Crystal record: Cr3PtAu4 (Cmmm)

This crystal was derived from Cr3Pt5 (Cmmm) by replacing 80% of the Pt by Au in an ordered pattern.

r2SCAN: meta-GGA DFT, gave the structure
HSE06: hybrid DFT, relaxed for itself
PBEsol: plane-wave DFT, relaxed for itself

Computing times, on virtual CPUs of a shared AMD EPYC server
Method | k-points | One run
r2SCAN | 7×7×10 | 86 s on 2 CPUs
PBEsol | 7×7×10 | 2 min on 1 CPU
HSE06 | 6×6×8 | 61 s on 12 CPUs
PBEsol+DMFT (w2dynamics) | 8×6×6 | not given
One run is the wall time to compute the 8-atom cell from scratch, at fixed geometry with those k-points, plus any analysis of its bands, orbitals and charges, which differs between methods. DMFT's k-points and times are for primitive cells, which can have fewer atoms, and one run covers its bands and all the iterations of its loop.

HSE06 tends to make a metal's bands too wide and its moments too large, so a GGA is often nearer to measurement. Bulk Cr3PtAu4 was computed with parallel spins. At its relaxed geometry under PBEsol, the lower of two antiparallel starts ends about 185 meV per magnetic atom lower, so the moment, gap and stability given are not the ground state's.

Property | Method and value
Formation energy (eV/atom) | r2SCAN gives −0.036, HSE06 gives −0.111, PBEsol gives 0.214
Spin moment per atom (μB) | r2SCAN gives 1.60, HSE06 gives 1.70, PBEsol gives 1.49
Volume per atom (Å³) | r2SCAN gives 16.61, HSE06 gives 16.88, PBEsol gives 15.94
Bulk modulus (GPa) | r2SCAN gives 137, PBEsol gives 150

It has no band gap in r2SCAN, and the states at the Fermi level are mainly Cr d. It has none in HSE06 either. Dynamical mean-field theory (PBEsol+DMFT in w2dynamics; U = 4.5 eV and J = 0.7 eV on Cr d) describes the paramagnet at 600 K. Such results depend on U and J. The paramagnet is a bad metal, in which d electrons of Cr scatter too strongly to form quasiparticles, so it has no mass enhancement. It has unscreened d moments of up to 4.4 μB.

At 0 K, PBEsol finds no imaginary vibration at the zone centre. Its r2SCAN energy of mixing from Cr3Pt5 and Cr3Au5 in the Cmmm structure is +31 meV/atom.

{"space_group": "Cmmm (No. 65)", "abc_angstrom": [7.483, 8.28, 4.29], "angles": [90, 90, 90], "sites": [["Cr", "2a", 0, 0, 0], ["Cr", "4j", 0, 0.278, 0.5], ["Pt", "2b", 0, 0.5, 0], ["Au", "4e", 0.25, 0.25, 0], ["Au", "4h", 0.222, 0, 0.5]]}